Relaxed structures: RbF

One point defect at a time was put into RbF: F vacancy; Rb vacancy. The perfect cell has 32 atoms. Its lattice was held, and the atoms relaxed.

RbF (Fm-3m), relaxed in PBE (Quantum ESPRESSO):
{"group": "Fm-3m", "cell": {"a": 5.74}, "sites": [["F", "4b", 0, 0, 0.5], ["Rb", "4a", 0, 0, 0]]}

RbF (Fm-3m), relaxed in PBE+D3 (CP2K):
{"group": "Fm-3m", "cell": {"a": 5.733}, "sites": [["F", "4b", 0, 0, 0.5], ["Rb", "4a", 0, 0, 0]]}

A neutral F vacancy in RbF (Fm-3m), 32-atom cell, spin-polarized, relaxed in PBE (Quantum ESPRESSO):
{"group": "Im-3m", "cell": {"a": 11.479}, "sites": [["F", "6b", 0, 0, 0.5], ["F", "24h", 0, 0.2511, 0.2511], ["Rb", "8c", 0.25, 0.25, 0.25], ["Rb", "12d", 0, 0.25, 0.5], ["Rb", "12e", 0, 0, 0.2582]]}
